Relaxed structures: Fe3Co2

In Fe3Co2, a fraction x of the Co atoms was replaced by Ni. Every composition used one cell of 10 atoms with 4 of these sites, and the atoms and the lattice relaxed.

Fe3Co2 (Fmmm), spin-polarized, relaxed in SOGGA (VASP):
{"group": "Fmmm", "cell": {"a": 2.784, "b": 3.958, "c": 19.69}, "sites": [["Co", "8i", 0, 0, 0.0996], ["Fe", "4b", 0, 0, 0.5], ["Fe", "8i", 0, 0, 0.3005]]}

Fe3Co2 (Fmmm), spin-polarized, relaxed in r2SCAN (our DFT code):
{"group": "Fmmm", "cell": {"a": 2.831, "b": 4.021, "c": 20.042}, "sites": [["Co", "8i", 0, 0, 0.0996], ["Fe", "4b", 0, 0, 0.5], ["Fe", "8i", 0, 0, 0.301]]}

Fe3Co2 (Fmmm), spin-polarized, relaxed in HSE06 (our DFT code):
{"group": "Fmmm", "cell": {"a": 2.87, "b": 4.047, "c": 20.478}, "sites": [["Co", "8i", 0, 0, 0.0993], ["Fe", "4b", 0, 0, 0.5], ["Fe", "8i", 0, 0, 0.3015]]}

Fe6Co3Ni (Amm2), spin-polarized, relaxed in SOGGA (VASP):
{"group": "Amm2", "cell": {"a": 2.811, "b": 3.943, "c": 19.557}, "sites": [["Co", "2a", 0, 0, 0.0994], ["Co", "2b", 0.5, 0, 0.4004], ["Co", "2b", 0.5, 0, 0.5996], ["Fe", "2a", 0, 0, 0.3014], ["Fe", "2a", 0, 0, 0.4988], ["Fe", "2a", 0, 0, 0.6995], ["Fe", "2b", 0.5, 0, 0.0005], ["Fe", "2b", 0.5, 0, 0.1997], ["Fe", "2b", 0.5, 0, 0.8002], ["Ni", "2a", 0, 0, 0.9005]]}

Fe6Co3Ni (Amm2), spin-polarized, relaxed in r2SCAN (our DFT code):
{"group": "Amm2", "cell": {"a": 2.861, "b": 4.007, "c": 19.879}, "sites": [["Co", "2a", 0, 0, 0.0992], ["Co", "2b", 0.5, 0, 0.4005], ["Co", "2b", 0.5, 0, 0.5995], ["Fe", "2a", 0, 0, 0.3018], ["Fe", "2a", 0, 0, 0.4991], ["Fe", "2a", 0, 0, 0.6992], ["Fe", "2b", 0.5, 0, 0.0002], ["Fe", "2b", 0.5, 0, 0.1992], ["Fe", "2b", 0.5, 0, 0.8008], ["Ni", "2a", 0, 0, 0.9005]]}

Fe3CoNi (Cmcm), spin-polarized, relaxed in SOGGA (VASP):
{"group": "Cmcm", "cell": {"a": 3.896, "b": 19.228, "c": 2.89}, "sites": [["Co", "4c", 0, 0.3492, 0.75], ["Fe", "4c", 0, 0.0504, 0.25], ["Fe", "4c", 0, 0.2518, 0.25], ["Fe", "4c", 0, 0.4486, 0.25], ["Ni", "4c", 0, 0.1507, 0.75]]}

Fe3CoNi (Cmcm), spin-polarized, relaxed in r2SCAN (our DFT code):
{"group": "Cmcm", "cell": {"a": 3.975, "b": 19.559, "c": 2.932}, "sites": [["Co", "4c", 0, 0.3488, 0.75], ["Fe", "4c", 0, 0.0505, 0.25], ["Fe", "4c", 0, 0.2513, 0.25], ["Fe", "4c", 0, 0.4484, 0.25], ["Ni", "4c", 0, 0.1504, 0.75]]}

Fe3CoNi (Cmcm), spin-polarized, relaxed in HSE06 (our DFT code) (doubtful: it relaxed to a cell whose proportions differ from the given one's by over 8%):
{"group": "Cmcm", "cell": {"a": 4.103, "b": 20.492, "c": 2.866}, "sites": [["Co", "4c", 0, 0.3486, 0.75], ["Fe", "4c", 0, 0.0508, 0.25], ["Fe", "4c", 0, 0.2505, 0.25], ["Fe", "4c", 0, 0.4483, 0.25], ["Ni", "4c", 0, 0.1507, 0.75]]}

Fe6CoNi3 (Amm2), spin-polarized, relaxed in SOGGA (VASP):
{"group": "Amm2", "cell": {"a": 3.468, "b": 3.456, "c": 17.85}, "sites": [["Co", "2a", 0, 0, 0.901], ["Fe", "2a", 0, 0, 0.3032], ["Fe", "2a", 0, 0, 0.4993], ["Fe", "2a", 0, 0, 0.6978], ["Fe", "2b", 0.5, 0, 0.1977], ["Fe", "2b", 0.5, 0, 0.8031], ["Fe", "2b", 0.5, 0, 0.9994], ["Ni", "2a", 0, 0, 0.0989], ["Ni", "2b", 0.5, 0, 0.4013], ["Ni", "2b", 0.5, 0, 0.5984]]}

Fe3Ni2 (I4/mmm), spin-polarized, relaxed in PBEsol (our DFT code):
{"group": "I4/mmm", "cell": {"a": 2.452, "c": 18.009}, "sites": [["Fe", "2b", 0, 0, 0.5], ["Fe", "4e", 0, 0, 0.3028], ["Ni", "4e", 0, 0, 0.0986]]}

Fe3Ni2 (started in I4/mmm), spin-polarized, relaxed in SOGGA (VASP):
{"group": "Fmmm", "cell": {"a": 3.457, "b": 3.458, "c": 17.962}, "sites": [["Fe", "4b", 0, 0, 0.5], ["Fe", "8i", 0, 0, 0.3028], ["Ni", "8i", 0, 0, 0.0986]]}

Fe3Ni2 (started in I4/mmm), spin-polarized, relaxed in HSE06 (our DFT code):
{"group": "Fmmm", "cell": {"a": 3.607, "b": 3.614, "c": 18.138}, "sites": [["Fe", "4b", 0, 0, 0.5], ["Fe", "8i", 0, 0, 0.3054], ["Ni", "8i", 0, 0, 0.0984]]}
